Relaxed structures: CaB2C2

In CaB2C2, every Ca atom was replaced by Mg, Sr or Ba. Each began in the structure of CaB2C2, and the atoms and the lattice relaxed within its symmetry.

CaB2C2 (I4/mcm), relaxed in PBEsol+D3(BJ) (VASP):
{"group": "I4/mcm", "cell": {"a": 5.327, "c": 7.11}, "sites": [["B", "8h", 0.1379, 0.3621, 0], ["C", "8h", 0.1601, 0.3399, 0.5], ["Ca", "4a", 0, 0, 0.25]]}

MgB2C2 (I4/mcm), unstable to distortion according to a learned potential, relaxed in PBEsol (our DFT code):
{"group": "I4/mcm", "cell": {"a": 5.273, "c": 6.488}, "sites": [["B", "8h", 0.1368, 0.3632, 0], ["C", "8h", 0.1609, 0.3391, 0.5], ["Mg", "4a", 0, 0, 0.25]]}

MgB2C2 (I4/mcm), unstable to distortion according to a learned potential, relaxed in PBEsol+D3(BJ) (VASP):
{"group": "I4/mcm", "cell": {"a": 5.253, "c": 6.347}, "sites": [["B", "8h", 0.1363, 0.3637, 0], ["C", "8h", 0.1613, 0.3387, 0.5], ["Mg", "4a", 0, 0, 0.25]]}

SrB2C2 (I4/mcm), relaxed in PBEsol+D3(BJ) (VASP):
{"group": "I4/mcm", "cell": {"a": 5.373, "c": 7.878}, "sites": [["B", "8h", 0.1391, 0.3609, 0], ["C", "8h", 0.1588, 0.3412, 0.5], ["Sr", "4a", 0, 0, 0.25]]}

BaB2C2 (I4/mcm), relaxed in PBEsol (our DFT code):
{"group": "I4/mcm", "cell": {"a": 5.415, "c": 8.853}, "sites": [["B", "8h", 0.14, 0.36, 0], ["Ba", "4a", 0, 0, 0.25], ["C", "8h", 0.1577, 0.3423, 0.5]]}

BaB2C2 (I4/mcm), relaxed in PBEsol+D3(BJ) (VASP):
{"group": "I4/mcm", "cell": {"a": 5.395, "c": 8.74}, "sites": [["B", "8h", 0.1397, 0.3603, 0], ["Ba", "4a", 0, 0, 0.25], ["C", "8h", 0.158, 0.342, 0.5]]}

SrB2C2 (I4/mcm), held on the lattice of CaB2C2, relaxed in r2SCAN (our DFT code):
{"group": "I4/mcm", "cell": {"a": 5.346, "c": 7.391}, "sites": [["B", "8h", 0.1377, 0.3623, 0], ["C", "8h", 0.1592, 0.3408, 0.5], ["Sr", "4a", 0, 0, 0.25]]}

SrB2C2 (I4/mcm), held on the lattice of CaB2C2, relaxed in PBEsol (our DFT code):
{"group": "I4/mcm", "cell": {"a": 5.343, "c": 7.244}, "sites": [["B", "8h", 0.1375, 0.3625, 0], ["C", "8h", 0.1594, 0.3406, 0.5], ["Sr", "4a", 0, 0, 0.25]]}

SrB2C2 (I4/mcm), held on the lattice of CaB2C2, relaxed in PBEsol+D3(BJ) (VASP):
{"group": "I4/mcm", "cell": {"a": 5.327, "c": 7.11}, "sites": [["B", "8h", 0.1371, 0.3629, 0], ["C", "8h", 0.1596, 0.3404, 0.5], ["Sr", "4a", 0, 0, 0.25]]}
